Co5CuTi6 (Cmmm)

This crystal was derived from Co5CuAl6 (Cmmm) by replacing Al by Ti.

PBEsol: plane-wave DFT, gave the structure
SevenNet-0: machine-learned potential, relaxed for itself

Computing times, on virtual CPUs of a shared AMD EPYC server
Method | k-points | One run
PBEsol | 8×8×5 | 3.2 min on 4 CPUs
SevenNet-0 | n/a | under 1 s on 1 CPU
PBEsol+DMFT (w2dynamics) | 8×6×8 | not given
One run is the wall time to compute the 12-atom cell from scratch, at fixed geometry with those k-points, plus any analysis of its bands, orbitals and charges, which differs between methods. DMFT's k-points and times are for primitive cells, which can have fewer atoms, and one run covers its bands and all the iterations of its loop.

The density of states is a broadened average over interpolated bands, and can be 20% or more from the value at the Fermi level itself. Bulk Co5CuTi6 was computed with parallel spins. At its relaxed geometry under PBEsol, the lower of two antiparallel starts ends within 15 meV per magnetic atom, so the true order is left open.

data_Co5CuTi6
_symmetry_space_group_name_H-M 'Cmmm'
_symmetry_Int_Tables_number 65
_cell_length_a 4.166
_cell_length_b 12.507
_cell_length_c 5.939
_cell_angle_alpha 90
_cell_angle_beta 90
_cell_angle_gamma 90
loop_
_atom_site_label
_atom_site_fract_x
_atom_site_fract_y
_atom_site_fract_z
Ti1 0 0.5 0.2466
Ti2 0 0.1682 0.2491
Co1 0 0 0
Co2 0 0.3326 0
Co3 0 0.333 0.5
Cu1 0 0 0.5

Property | Method and value
Formation energy (eV/atom) | PBEsol gives −0.349, SevenNet-0 gives −0.388
Spin moment per atom (μB) | PBEsol gives 0.24
Volume per atom (Å³) | PBEsol gives 12.89, SevenNet-0 gives 13.33
Bulk modulus (GPa) | PBEsol gives 174, SevenNet-0 gives 155
Density of states within 0.4 eV of E_F (states/eV per atom) | PBEsol gives 1.12
Shear modulus (GPa) | PBEsol gives 48, SevenNet-0 gives 22
Debye temperature from elasticity (K) | PBEsol gives 376, SevenNet-0 gives 260

It has no band gap in PBEsol, and the states at the Fermi level are mainly Ti d and Co d. The hybrid HISS in a DFT program has no result, as its electronic state failed the program's own checks. The hybrid HSE06 in a DFT program has no result, as its electronic state failed the program's own checks. Dynamical mean-field theory (PBEsol+DMFT in w2dynamics; U = 7.3 eV and J = 0.88 eV on Co d; U = 3.7 eV and J = 0.57 eV on Ti d) describes the paramagnet at 600 K. Such results depend on U and J. The paramagnet is a Fermi liquid. It has a mass enhancement of 1.5 and no large unscreened d moment.

At 0 K, SevenNet-0 finds a vibration that is very soft or unstable.